Relaxed structures: La7BiSb2N2

The amount of F in La7BiSb2N2 was varied, by putting it in place of one N atom in cells of 60 and 24 atoms. In each cell the atoms and the lattice relaxed.

La7BiSb2N2 (I4/mmm), relaxed in PBEsol:
{"group": "I4/mmm", "cell": {"a": 4.976, "c": 26.46}, "sites": [["Bi", "2b", 0, 0, 0.5], ["La", "2a", 0, 0, 0], ["La", "4e", 0, 0, 0.1941], ["La", "8g", 0, 0.5, 0.0919], ["N", "4e", 0, 0, 0.1013], ["Sb", "4e", 0, 0, 0.3194]]}

La7BiSb2N2 (I4/mmm), relaxed in HSE06:
{"group": "I4/mmm", "cell": {"a": 5.023, "c": 26.792}, "sites": [["Bi", "2b", 0, 0, 0.5], ["La", "2a", 0, 0, 0], ["La", "4e", 0, 0, 0.1937], ["La", "8g", 0, 0.5, 0.0918], ["N", "4e", 0, 0, 0.1016], ["Sb", "4e", 0, 0, 0.3192]]}

La7BiSb2N2 (I4/mmm), relaxed in HSEsol:
{"group": "I4/mmm", "cell": {"a": 4.977, "c": 26.553}, "sites": [["Bi", "2b", 0, 0, 0.5], ["La", "2a", 0, 0, 0], ["La", "4e", 0, 0, 0.194], ["La", "8g", 0, 0.5, 0.0916], ["N", "4e", 0, 0, 0.1014], ["Sb", "4e", 0, 0, 0.3194]]}

F substituting for N in La7BiSb2N2 (I4/mmm), 10% F, relaxed in r2SCAN:
{"group": "I4", "cell": {"a": 11.25, "c": 26.918}, "sites": [["Bi", "2a", 0, 0, 0.3006], ["Bi", "8c", 0.0997, 0.3001, 0.8001], ["F", "2a", 0, 0, 0.8991], ["La", "2a", 0, 0, 0.0012], ["La", "2a", 0, 0, 0.6068], ["La", "2a", 0, 0, 0.7958], ["La", "4b", 0, 0.5, 0.2082], ["La", "4b", 0, 0.5, 0.3917], ["La", "8c", 0.0981, 0.7986, 0.3921], ["La", "8c", 0.0996, 0.8006, 0.2088], ["La", "8c", 0.0997, 0.3, 0.1061], ["La", "8c", 0.1006, 0.7994, 0.7084], ["La", "8c", 0.1009, 0.2997, 0.3], ["La", "8c", 0.1024, 0.2996, 0.4941], ["La", "8c", 0.1029, 0.7943, 0.8908], ["N", "2a", 0, 0, 0.6982], ["N", "8c", 0.0994, 0.2997, 0.1978], ["N", "8c", 0.1034, 0.3003, 0.4012], ["Sb", "2a", 0, 0, 0.12], ["Sb", "2a", 0, 0, 0.4813], ["Sb", "8c", 0.0974, 0.2945, 0.9809], ["Sb", "8c", 0.0999, 0.3003, 0.619]]}

F substituting for N in La7BiSb2N2 (I4/mmm), 10% F, relaxed in PBEsol:
{"group": "I4", "cell": {"a": 11.102, "c": 26.523}, "sites": [["Bi", "2a", 0, 0, 0.7006], ["Bi", "8c", 0.0997, 0.2999, 0.2002], ["F", "2a", 0, 0, 0.2987], ["La", "2a", 0, 0, 0.0063], ["La", "2a", 0, 0, 0.1958], ["La", "2a", 0, 0, 0.4009], ["La", "4b", 0, 0.5, 0.1082], ["La", "4b", 0, 0.5, 0.2919], ["La", "8c", 0.098, 0.7987, 0.7922], ["La", "8c", 0.0997, 0.2998, 0.5056], ["La", "8c", 0.0997, 0.8004, 0.6088], ["La", "8c", 0.1005, 0.7992, 0.1082], ["La", "8c", 0.1008, 0.2998, 0.6999], ["La", "8c", 0.1018, 0.2993, 0.8945], ["La", "8c", 0.1027, 0.7948, 0.2912], ["N", "2a", 0, 0, 0.0992], ["N", "8c", 0.0993, 0.2996, 0.5982], ["N", "8c", 0.1035, 0.3003, 0.8005], ["Sb", "2a", 0, 0, 0.5204], ["Sb", "2a", 0, 0, 0.8809], ["Sb", "8c", 0.0977, 0.2951, 0.3806], ["Sb", "8c", 0.1, 0.3002, 0.0194]]}

F substituting for N in La7BiSb2N2 (I4/mmm), 10% F, relaxed in HSE06:
{"group": "I4", "cell": {"a": 11.206, "c": 26.872}, "sites": [["Bi", "2a", 0, 0, 0.3008], ["Bi", "8c", 0.0996, 0.2996, 0.8], ["F", "2a", 0, 0, 0.8982], ["La", "2a", 0, 0, 0.0022], ["La", "2a", 0, 0, 0.6065], ["La", "2a", 0, 0, 0.7948], ["La", "4b", 0, 0.5, 0.2081], ["La", "4b", 0, 0.5, 0.3916], ["La", "8c", 0.0977, 0.7983, 0.3923], ["La", "8c", 0.0991, 0.2993, 0.1057], ["La", "8c", 0.0994, 0.801, 0.2088], ["La", "8c", 0.1007, 0.7991, 0.708], ["La", "8c", 0.1008, 0.3001, 0.2999], ["La", "8c", 0.1029, 0.2994, 0.4946], ["La", "8c", 0.103, 0.7935, 0.8909], ["N", "2a", 0, 0, 0.6983], ["N", "8c", 0.0991, 0.2996, 0.1984], ["N", "8c", 0.1037, 0.3003, 0.4009], ["Sb", "2a", 0, 0, 0.1206], ["Sb", "2a", 0, 0, 0.481], ["Sb", "8c", 0.0969, 0.2936, 0.9807], ["Sb", "8c", 0.0999, 0.3007, 0.6192]]}

F substituting for N in La7BiSb2N2 (I4/mmm), 25% F, relaxed in r2SCAN:
24
Lattice="-5.0096 5.0096 0 -5.0102 -5.0102 0 2.5051 2.5051 13.5385" pbc="T T T"
Bi -2.505 -2.505 0.008
Bi -2.505 2.505 0.011
La -5.006 -2.44 2.48
La -7.449 0.004 2.48
La -2.571 -0.004 2.48
La -5.014 2.439 2.48
N -5.01 0 2.628
F 0 0 2.745
Sb -2.505 -2.505 4.912
Sb -2.505 2.505 4.899
La -5.01 0 5.3
La 0 0 5.455
La -2.505 -2.505 8.275
La -2.505 2.505 8.269
Sb -5.01 0 8.629
Sb 0 0 8.659
N -2.505 2.505 10.743
N -2.505 -2.505 10.806
La -2.508 0.001 11.058
La -5.009 2.501 11.058
La -0.001 2.508 11.058
La -2.501 5.009 11.058
La -2.505 -2.505 13.47
La -2.505 2.505 13.502

F substituting for N in La7BiSb2N2 (I4/mmm), 25% F, relaxed in PBEsol:
24
Lattice="-4.9459 4.9459 0 -4.9463 -4.9463 0 2.4731 2.4731 13.3265" pbc="T T T"
Bi -2.473 -2.473 0.012
Bi -2.473 2.473 0.016
La -4.942 -2.414 2.45
La -7.36 0.004 2.45
La -2.533 -0.004 2.45
La -4.95 2.413 2.45
N -4.946 0 2.58
F 0 0 2.67
Sb -2.473 -2.473 4.826
Sb -2.473 2.473 4.811
La -4.946 0 5.218
La 0 0 5.357
La -2.473 -2.473 8.144
La -2.473 2.473 8.127
Sb -4.946 0 8.505
Sb 0 0 8.532
N -2.473 2.473 10.579
N -2.473 -2.473 10.653
La -2.477 0.004 10.887
La -4.942 2.469 10.887
La -0.004 2.477 10.887
La -2.469 4.942 10.887
La -2.473 -2.473 13.249
La -2.473 2.473 13.288

F substituting for N in La7BiSb2N2 (I4/mmm), 25% F, relaxed in HSE06:
24
Lattice="-4.9848 4.9848 0 -4.9857 -4.9857 0 2.4928 2.4928 13.5486" pbc="T T T"
Bi -2.493 -2.493 0.009
Bi -2.492 2.492 0.01
La -4.982 -2.42 2.482
La -7.405 0.003 2.482
La -2.565 -0.004 2.482
La -4.989 2.419 2.482
N -4.985 0 2.611
F 0 0 2.762
Sb -2.493 -2.493 4.911
Sb -2.492 2.492 4.901
La -4.985 0 5.335
La 0 0 5.492
La -2.493 -2.493 8.264
La -2.492 2.492 8.263
Sb -4.985 0 8.643
Sb 0 0 8.679
N -2.493 -2.493 10.822
N -2.492 2.492 10.778
La -2.497 0 11.054
La -4.984 2.488 11.054
La 0 2.497 11.054
La -2.488 4.984 11.054
La -2.493 -2.493 13.466
La -2.492 2.492 13.496

F substituting for N in La7BiSb2N2 (I4/mmm), 25% F, relaxed in HSEsol:
24
Lattice="-4.9417 4.9417 0 -4.9426 -4.9426 0 2.4713 2.4713 13.4025" pbc="T T T"
Bi -2.471 -2.471 0.01
Bi -2.471 2.471 0.012
La -4.938 -2.407 2.452
La -7.349 0.004 2.452
La -2.535 -0.005 2.452
La -4.946 2.406 2.452
N -4.942 0 2.583
F 0 0 2.716
Sb -2.471 2.471 4.842
Sb -2.471 -2.471 4.854
La -4.942 0 5.268
La 0 0 5.415
La -2.471 -2.471 8.175
La -2.471 2.471 8.171
Sb -4.942 0 8.553
Sb 0 0 8.586
N -2.471 -2.471 10.706
N -2.471 2.471 10.657
La -2.475 0.001 10.948
La -4.941 2.467 10.948
La -0.001 2.475 10.948
La -2.467 4.941 10.948
La -2.471 -2.471 13.328
La -2.471 2.471 13.356
